Relaxed structures: MgZr3N

Hydrostatic pressure was applied to MgZr3N. The atoms and the lattice relaxed at each pressure.

MgZr3N (Pmmm), relaxed in OFR2 (VASP):
{"group": "Pmmm", "cell": {"a": 3.304, "b": 4.412, "c": 6.439}, "sites": [["Mg", "1a", 0, 0, 0], ["N", "1g", 0, 0.5, 0.5], ["Zr", "1c", 0, 0, 0.5], ["Zr", "2t", 0.5, 0.5, 0.2649]]}

MgZr3N (Pmmm), at 4 GPa, relaxed in r2SCAN (our DFT code):
{"group": "Pmmm", "cell": {"a": 3.289, "b": 4.388, "c": 6.391}, "sites": [["Mg", "1a", 0, 0, 0], ["N", "1g", 0, 0.5, 0.5], ["Zr", "1c", 0, 0, 0.5], ["Zr", "2t", 0.5, 0.5, 0.2627]]}

MgZr3N (Pmmm), at 4 GPa, relaxed in PBEsol (our DFT code):
{"group": "Pmmm", "cell": {"a": 3.248, "b": 4.364, "c": 6.327}, "sites": [["Mg", "1a", 0, 0, 0], ["N", "1g", 0, 0.5, 0.5], ["Zr", "1c", 0, 0, 0.5], ["Zr", "2t", 0.5, 0.5, 0.2621]]}

MgZr3N (Pmmm), at 4 GPa, relaxed in OFR2 (VASP):
{"group": "Pmmm", "cell": {"a": 3.263, "b": 4.374, "c": 6.343}, "sites": [["Mg", "1a", 0, 0, 0], ["N", "1g", 0, 0.5, 0.5], ["Zr", "1c", 0, 0, 0.5], ["Zr", "2t", 0.5, 0.5, 0.261]]}

MgZr3N (Pmmm), at 4 GPa, relaxed in HSE06 (our DFT code):
{"group": "Pmmm", "cell": {"a": 3.286, "b": 4.372, "c": 6.382}, "sites": [["Mg", "1a", 0, 0, 0], ["N", "1g", 0, 0.5, 0.5], ["Zr", "1c", 0, 0, 0.5], ["Zr", "2t", 0.5, 0.5, 0.2653]]}

MgZr3N (Pmmm), at 8 GPa, relaxed in r2SCAN (our DFT code):
{"group": "Pmmm", "cell": {"a": 3.251, "b": 4.354, "c": 6.309}, "sites": [["Mg", "1a", 0, 0, 0], ["N", "1g", 0, 0.5, 0.5], ["Zr", "1c", 0, 0, 0.5], ["Zr", "2t", 0.5, 0.5, 0.2593]]}

MgZr3N (Pmmm), at 8 GPa, relaxed in PBEsol (our DFT code):
{"group": "Pmmm", "cell": {"a": 3.209, "b": 4.332, "c": 6.248}, "sites": [["Mg", "1a", 0, 0, 0], ["N", "1g", 0, 0.5, 0.5], ["Zr", "1c", 0, 0, 0.5], ["Zr", "2t", 0.5, 0.5, 0.2586]]}

MgZr3N (Pmmm), at 8 GPa, relaxed in OFR2 (VASP):
{"group": "Pmmm", "cell": {"a": 3.224, "b": 4.341, "c": 6.267}, "sites": [["Mg", "1a", 0, 0, 0], ["N", "1g", 0, 0.5, 0.5], ["Zr", "1c", 0, 0, 0.5], ["Zr", "2t", 0.5, 0.5, 0.2576]]}

MgZr3N (Pmmm), at 8 GPa, relaxed in HSE06 (our DFT code):
{"group": "Pmmm", "cell": {"a": 3.25, "b": 4.338, "c": 6.3}, "sites": [["Mg", "1a", 0, 0, 0], ["N", "1g", 0, 0.5, 0.5], ["Zr", "1c", 0, 0, 0.5], ["Zr", "2t", 0.5, 0.5, 0.262]]}

MgZr3N (Pmmm), at 12 GPa, relaxed in r2SCAN (our DFT code):
{"group": "Pmmm", "cell": {"a": 3.213, "b": 4.324, "c": 6.241}, "sites": [["Mg", "1a", 0, 0, 0], ["N", "1g", 0, 0.5, 0.5], ["Zr", "1c", 0, 0, 0.5], ["Zr", "2t", 0.5, 0.5, 0.2561]]}

MgZr3N (Pmmm), at 12 GPa, relaxed in PBEsol (our DFT code):
{"group": "Pmmm", "cell": {"a": 3.173, "b": 4.303, "c": 6.183}, "sites": [["Mg", "1a", 0, 0, 0], ["N", "1g", 0, 0.5, 0.5], ["Zr", "1c", 0, 0, 0.5], ["Zr", "2t", 0.5, 0.5, 0.2556]]}

MgZr3N (Pmmm), at 12 GPa, relaxed in OFR2 (VASP):
{"group": "Pmmm", "cell": {"a": 3.187, "b": 4.312, "c": 6.204}, "sites": [["Mg", "1a", 0, 0, 0], ["N", "1g", 0, 0.5, 0.5], ["Zr", "1c", 0, 0, 0.5], ["Zr", "2t", 0.5, 0.5, 0.2546]]}

MgZr3N (Pmmm), at 12 GPa, relaxed in HSE06 (our DFT code):
{"group": "Pmmm", "cell": {"a": 3.219, "b": 4.309, "c": 6.227}, "sites": [["Mg", "1a", 0, 0, 0], ["N", "1g", 0, 0.5, 0.5], ["Zr", "1c", 0, 0, 0.5], ["Zr", "2t", 0.5, 0.5, 0.2593]]}
